Relaxed structures: Fe2O3

Biaxial strain was applied to Fe2O3 in the (100) plane. Positive strain is tensile. The atoms and the rest of the lattice relaxed, so that the only stress is the imposed one.

Fe2O3 (Pbcn), spin-polarized, relaxed in r2SCAN (VASP):
{"group": "Pbcn", "cell": {"a": 7.459, "b": 5.102, "c": 5.255}, "sites": [["Fe", "8d", 0.1135, 0.2483, 0.0298], ["O", "4c", 0, 0.0475, 0.75], ["O", "8d", 0.154, 0.3929, 0.3998]]}

Fe2O3 (Pbcn), spin-polarized, relaxed in PBEsol (VASP) (doubtful):
{"group": "Pbcn", "cell": {"a": 6.903, "b": 4.821, "c": 4.933}, "sites": [["Fe", "8d", 0.1049, 0.2504, 0.0385], ["O", "4c", 0, 0.0567, 0.75], ["O", "8d", 0.1558, 0.3911, 0.4019]]}

Fe2O3 (Pbcn), -0.75% biaxial strain in the (100) plane, spin-polarized, relaxed in r2SCAN (VASP):
{"group": "Pbcn", "cell": {"a": 7.522, "b": 5.064, "c": 5.216}, "sites": [["Fe", "8d", 0.1147, 0.2476, 0.0301], ["O", "4c", 0, 0.0488, 0.75], ["O", "8d", 0.1545, 0.3929, 0.3987]]}

Fe2O3 (Pbcn), -0.75% biaxial strain in the (100) plane, spin-polarized, relaxed in PBEsol (VASP) (doubtful):
{"group": "Pbcn", "cell": {"a": 6.937, "b": 4.785, "c": 4.896}, "sites": [["Fe", "8d", 0.1051, 0.2508, 0.039], ["O", "4c", 0, 0.0569, 0.75], ["O", "8d", 0.1563, 0.3901, 0.4026]]}

Fe2O3 (Pbcn), -1.5% biaxial strain in the (100) plane, spin-polarized, relaxed in r2SCAN (VASP):
{"group": "Pbcn", "cell": {"a": 7.589, "b": 5.025, "c": 5.177}, "sites": [["Fe", "8d", 0.116, 0.2466, 0.0307], ["O", "4c", 0, 0.0499, 0.75], ["O", "8d", 0.1551, 0.3927, 0.3983]]}

Fe2O3 (Pbcn), -1.5% biaxial strain in the (100) plane, spin-polarized, relaxed in PBEsol (VASP) (doubtful):
{"group": "Pbcn", "cell": {"a": 6.973, "b": 4.749, "c": 4.859}, "sites": [["Fe", "8d", 0.1053, 0.2513, 0.0396], ["O", "4c", 0, 0.0572, 0.75], ["O", "8d", 0.157, 0.389, 0.4034]]}

Fe2O3 (Pbcn), -2.25% biaxial strain in the (100) plane, spin-polarized, relaxed in r2SCAN (VASP):
{"group": "Pbcn", "cell": {"a": 7.668, "b": 4.987, "c": 5.138}, "sites": [["Fe", "8d", 0.1178, 0.2449, 0.0314], ["O", "4c", 0, 0.0506, 0.75], ["O", "8d", 0.156, 0.3929, 0.3977]]}

Fe2O3 (Pbcn), -2.25% biaxial strain in the (100) plane, spin-polarized, relaxed in PBEsol (VASP) (doubtful):
{"group": "Pbcn", "cell": {"a": 7.013, "b": 4.712, "c": 4.822}, "sites": [["Fe", "8d", 0.1053, 0.2517, 0.0404], ["O", "4c", 0, 0.058, 0.75], ["O", "8d", 0.1581, 0.388, 0.4046]]}

Fe2O3 (Pbcn), -2.25% biaxial strain in the (100) plane, other dimensions held, spin-polarized, relaxed in r2SCAN (VASP):
{"group": "Pbcn", "cell": {"a": 7.458, "b": 4.987, "c": 5.138}, "sites": [["Fe", "8d", 0.1161, 0.2467, 0.0324], ["O", "4c", 0, 0.0508, 0.75], ["O", "8d", 0.1544, 0.3923, 0.3982]]}

Fe2O3 (Pbcn), -2.25% biaxial strain in the (100) plane, other dimensions held, spin-polarized, relaxed in PBEsol (VASP) (doubtful):
{"group": "Pbcn", "cell": {"a": 6.903, "b": 4.712, "c": 4.822}, "sites": [["Fe", "8d", 0.1056, 0.2513, 0.0403], ["O", "4c", 0, 0.058, 0.75], ["O", "8d", 0.1576, 0.3891, 0.4039]]}
